Relaxed structures: ZnSnS3

One point defect at a time was put into ZnSnS3: Zn vacancy; Zn-on-Sn antisite. The perfect cell has 30 atoms. Its lattice was held, and the atoms relaxed.

ZnSnS3 (R3c), relaxed in PBE (VASP):
{"group": "R3c", "cell": {"a": 6.432, "c": 17.38}, "sites": [["S", "18b", 0.0129, 0.3068, 0.8971], ["Sn", "6a", 0, 0, 0.0035], ["Zn", "6a", 0, 0, 0.2944]]}

A neutral Zn vacancy in ZnSnS3 (R3c), 30-atom cell, spin-polarized, relaxed in PBE (VASP):
29
Lattice="3.2161 5.5705 0 6.4323 0 0 0 0 -17.3804" pbc="T T T"
Sn 0 0 -17.253
Zn 3.216 1.857 -16.794
S 1.988 0.141 -15.565
S 5.316 1.651 -15.565
S 2.344 3.778 -15.565
Sn 6.432 3.714 -14.546
S 7.314 2.005 -12.69
S 4.511 3.805 -12.69
S 7.471 5.332 -12.69
Sn 3.216 1.857 -11.736
Zn 6.432 3.714 -11.028
S 2.315 0.149 -9.806
S 5.146 1.931 -9.806
S 2.187 3.491 -9.806
Sn 0 0 -8.773
Zn 3.216 1.857 -8.058
S 4.499 0.077 -6.9
S 1.033 1.636 -6.9
S 4.116 3.858 -6.9
Sn 6.432 3.714 -5.846
Zn 0 0 -5.133
S 5.533 2.004 -3.996
S 8.363 3.79 -3.996
S 5.401 5.348 -3.996
Sn 3.216 1.857 -2.947
Zn 6.432 3.714 -2.169
S 4.156 0.145 -1.112
S 1.264 1.899 -1.112
S 4.229 3.526 -1.112

A neutral Zn-on-Sn antisite in ZnSnS3 (R3c), 30-atom cell, spin-polarized, relaxed in PBE (VASP):
30
Lattice="3.2161 5.5705 0 6.4323 0 0 0 0 -17.3804" pbc="T T T"
Zn 3.216 1.857 -16.682
S 1.934 0.072 -15.571
S 5.403 1.638 -15.571
S 2.312 3.86 -15.571
Sn 6.432 3.714 -14.476
Zn 0 0 -13.765
S 7.336 1.997 -12.665
S 4.494 3.789 -12.665
S 7.467 5.355 -12.665
Sn 3.216 1.857 -11.513
Zn 6.432 3.714 -10.794
S 2.282 0.146 -9.763
S 5.164 1.903 -9.763
S 2.202 3.521 -9.763
Zn 0 0 -9.158
Zn 3.216 1.857 -7.941
S 4.518 0.009 -6.961
S 0.965 1.653 -6.961
S 4.165 3.908 -6.961
Sn 6.432 3.714 -5.873
Zn 0 0 -5.291
S 5.542 1.98 -3.995
S 8.379 3.81 -3.995
S 5.376 5.351 -3.995
Sn 3.216 1.857 -2.977
Zn 6.432 3.714 -2.246
S 4.113 0.146 -1.096
S 1.286 1.935 -1.096
S 4.249 3.489 -1.096
Sn 0 0 -0.043
